Magnetic moments of Sc2VRhSi3 (Pnma)

The starting structure is that of Sc3RhSi3 (Pnma), with the Sc on one of its sites replaced by V.

VASP relaxed the atoms and the lattice in PBE, with PBE PAW potentials (Si, Sc_sv, V_pv, Rh_pv), a 520 eV cutoff, Gaussian smearing of 0.1 eV and 2×7×3 k-points along the computed cell's own vectors. The spins are collinear and spin–orbit coupling is left out, so no moment has an orbital part. An atom's moment is the part within a sphere round it, so the atoms' moments needn't add up to the cell's.

Computing times, on virtual CPUs of a shared Intel Xeon server
Method | k-points | Work | Runs | Total CPU time
PBE (VASP) | 2×7×3 | 1 cell of 28 atoms, relaxed | 5 | 7.1 h
A total includes any relaxation, mostly from another method's geometry, and further runs for band edges, spin states, other properties or references, whose cells and meshes can differ.

The PBE formation energy is against the pure elements, each relaxed by the same method, and has no fitted corrections. In a test on known compounds, such values lay typically 0.05 eV per atom from measured enthalpies, and over 0.18 in one case of ten. It doesn't show whether the crystal is stable against other compounds.

The crystal is orthorhombic (Pnma). Its 28-atom cell in JSON:
{"lattice_angstrom": [[11.5092, 0.0, 0.0], [0.0, 3.8633, 0.0], [0.0, 0.0, 10.0491]], "species": ["Si", "Si", "Si", "Si", "Si", "Si", "Si", "Si", "Si", "Si", "Si", "Si", "Sc", "Sc", "Sc", "Sc", "Sc", "Sc", "Sc", "Sc", "V", "V", "V", "V", "Rh", "Rh", "Rh", "Rh"], "fractional": [[0.3438, 0.25, 0.5097], [0.8438, 0.25, 0.9903], [0.6562, 0.75, 0.4903], [0.1562, 0.75, 0.0097], [0.3478, 0.25, 0.7447], [0.8478, 0.25, 0.7553], [0.6522, 0.75, 0.2553], [0.1522, 0.75, 0.2447], [0.044, 0.25, 0.6978], [0.544, 0.25, 0.8022], [0.956, 0.75, 0.3022], [0.456, 0.75, 0.1978], [0.1014, 0.25, 0.4234], [0.6014, 0.25, 0.0766], [0.8986, 0.75, 0.5766], [0.3986, 0.75, 0.9234], [0.2958, 0.25, 0.1548], [0.7958, 0.25, 0.3452], [0.7042, 0.75, 0.8452], [0.2042, 0.75, 0.6548], [0.5277, 0.25, 0.3731], [0.0277, 0.25, 0.1269], [0.4723, 0.75, 0.6269], [0.9723, 0.75, 0.8731], [0.1795, 0.25, 0.8826], [0.6795, 0.25, 0.6174], [0.8205, 0.75, 0.1174], [0.3205, 0.75, 0.3826]]}

Spin moments in μB, in the same order of atoms:
PBE: 0.00 0.00 0.00 0.00 0.00 0.00 0.00 0.00 0.00 0.00 0.00 0.00 0.00 0.00 0.00 0.00 0.00 0.00 0.00 0.00 0.00 0.00 0.00 0.00 0.00 0.00 0.00 0.00

Net spin moment of the 28-atom cell: PBE gives 0.00 μB
Formation energy: PBE gives −0.780 eV/atom
Volume: PBE gives 15.96 Å³ per atom

In PBE the state given has no atom with a moment of 0.1 μB or more, and no gap or one of under 0.1 eV. Its spins started with sizes of 2.5 μB on V. The crystal was first relaxed from a start with parallel spins, and two other patterns of signs were then tried at that geometry. Both ended with much the same moments as the first. An order that wasn't tried may lie lower. The relaxation kept the symmetry of the atoms and their starting spins. Any distortions of under 0.02 Å were then averaged out.